Mg2CuPt3Zn6 (Imm2)

Mg2CuPt3Zn6 was derived from MgPd2Zn3 (P6/mmm) by replacing Pd by Pt, then replacing 25% of the Pt by Cu in an ordered pattern.

The geometry is from r2SCAN (500 eV cutoff) under symmetry constraints. Values from PBEsol and the machine-learned potential SevenNet-l3i5 follow a separate relaxation.

Computing times, on virtual CPUs of a shared AMD EPYC server
Method | k-points | One run
r2SCAN | 7×7×7 | 3 min on 1 CPU
PBEsol | 7×7×7 | 1.9 min on 1 CPU
r2SCAN+SOC | 7×7×7 | 2.4 min on 4 CPUs
HSEsol | 7×7×7 | 84 s on 12 CPUs
SevenNet-l3i5 | n/a | under 1 s on 1 CPU
One run is the wall time to compute the 12-atom cell from scratch, at fixed geometry with those k-points, plus any analysis of its bands, orbitals and charges, which differs between methods.

The density of states is a broadened average over interpolated bands, and can be 20% or more from the value at the Fermi level itself.

The crystal is orthorhombic (Imm2). Its primitive cell in extended XYZ format, in Å:
12
Lattice="2.5191 -4.3633 0 -5.0674 -0.0168 -4.2756 5.0674 0.0168 -4.2756" pbc="T T T"
Mg 5.037 -0.001 -4.276
Mg 2.546 -4.348 -4.276
Zn 2.535 0.004 -6.394
Zn 2.535 0.004 -2.157
Zn 3.791 -2.17 -6.394
Zn 3.791 -2.17 -2.157
Zn 1.259 -2.182 -6.354
Zn 1.259 -2.182 -2.197
Cu -2.525 -1.458 -4.276
Pt 2.51 -1.46 -4.276
Pt -0.161 -3.002 -4.276
Pt 5.222 -2.803 -4.276

At 0 K, r2SCAN finds no imaginary vibration at the zone centre, though SevenNet-l3i5 finds a vibration that is very soft or unstable. Its r2SCAN energy of mixing from MgPt2Zn3 and MgCu2Zn3 in the P6/mmm structure is −19 meV/atom.

Formation energy (eV/atom): r2SCAN gives −0.439, PBEsol gives −0.393, SevenNet-l3i5 gives −0.454
Volume per atom (Å³): r2SCAN gives 15.79, PBEsol gives 15.60, SevenNet-l3i5 gives 16.44
Bulk modulus (GPa): PBEsol gives 121, SevenNet-l3i5 gives 115
Density of states within 0.4 eV of E_F (states/eV per atom): r2SCAN gives 0.31, PBEsol gives 0.33

It has no band gap in r2SCAN. It has none in HSEsol either.